Crystal record: CaCu2SeS (C2/m)

This crystal was modelled from CaCu2S2 (P-3m1) by replacing 50% of the S by Se in an ordered pattern.

How was it computed?
The geometry is from HSE06 (our DFT code, 420 eV cutoff) under symmetry constraints. Single-point runs followed with PBEsol+U (VASP; U = 7 eV on Cu d). Values from r2SCAN (our DFT code) follow a separate relaxation.

Computing times, on virtual CPUs of a shared AMD EPYC server
Method | k-points | One run
HSE06 (our DFT code) | 4×4×4 | 81 s on 2 CPUs
r2SCAN (our DFT code) | 7×7×7 | 2 min on 1 CPU
PBEsol+U (VASP) | 7×7×7 | not given
r2SCAN-L (VASP) | 7×7×7 | not given
r2SCAN+rVV10 (our DFT code) | 7×7×7 | 53 s on 2 CPUs
DD-RSH-CAM (our DFT code) | 4×4×4 | 89 s on 2 CPUs
One run is the wall time to compute the 10-atom cell from scratch, at fixed geometry with those k-points, plus any analysis of its bands, orbitals and charges, which differs between methods. One run of DD-RSH-CAM (our DFT code) leaves out the run for its permittivity. Semilocal runs correct the energies, forces and stresses of HSE06 (our DFT code) for a coarse k-mesh, and a single run's time leaves them out.

The formation energy's elemental references include the S8 molecule. The HSE06 k-mesh is coarse, which can put its gap about 0.05 eV off.

Where are the atoms?
The crystal is monoclinic, C2/m (No. 12), with a = 14.947 Å, b = 4.018 Å, c = 6.980 Å, β = 117.0°. Its sites are Se 4i (0.1203, 0, 0.456); S 4i (0.3760, 0, 0.039); Ca 4i (0.2492, 0, 0.244); Cu 4i (0.0678, 0, 0.754), 4i (0.5574, 0, 0.216). Ca has 3 S at 2.84 and 3 Se at 2.92 Å.

What is known of its stability?
At 0 K, HSE06 finds no imaginary vibration at the zone centre. Its HSE06 energy of mixing from CaCu2S2 and CaCu2Se2 in the P-3m1 structure is +5 meV/atom.

What does the calculation predict?
Band gap (eV): HSE06 gives 2.05, r2SCAN gives 1.36, PBEsol+U gives 1.43
Formation energy (eV/atom): HSE06 gives −1.075, r2SCAN gives −1.043
Volume per atom (Å³): HSE06 gives 18.68, r2SCAN gives 18.28
Harmonic-mean electron mass (m_e): r2SCAN gives 0.186
Harmonic-mean hole mass (m_e): r2SCAN gives 0.39

In HSE06 the gap is direct in this ordered cell. Local-orbital PBEsol in the program CP2K disagrees on the band gap, giving 0.66 eV. All-electron LDA in the program FLEUR disagrees on the band gap, giving 0.67 eV.